Relaxed structures: V2O5

In V2O5, every V atom was replaced by Nb or Ta. Each began in the structure of V2O5, and the atoms and the lattice relaxed within its symmetry.

V2O5 (Pbam), unstable to distortion according to a learned potential, relaxed in PBEsol (VASP):
{"group": "Pbam", "cell": {"a": 5.152, "b": 11.676, "c": 3.237}, "sites": [["O", "2a", 0, 0, 0], ["O", "4g", 0.093, 0.7774, 0], ["O", "4h", 0.2026, 0.6169, 0.5], ["V", "4g", 0.1548, 0.1358, 0]]}

Nb2O5 (Pbam), held on the lattice of V2O5, relaxed in PBEsol (VASP):
{"group": "Pbam", "cell": {"a": 5.157, "b": 11.673, "c": 3.237}, "sites": [["Nb", "4g", 0.208, 0.1336, 0], ["O", "2a", 0, 0, 0], ["O", "4g", 0.0779, 0.7765, 0], ["O", "4h", 0.1247, 0.5977, 0.5]]}
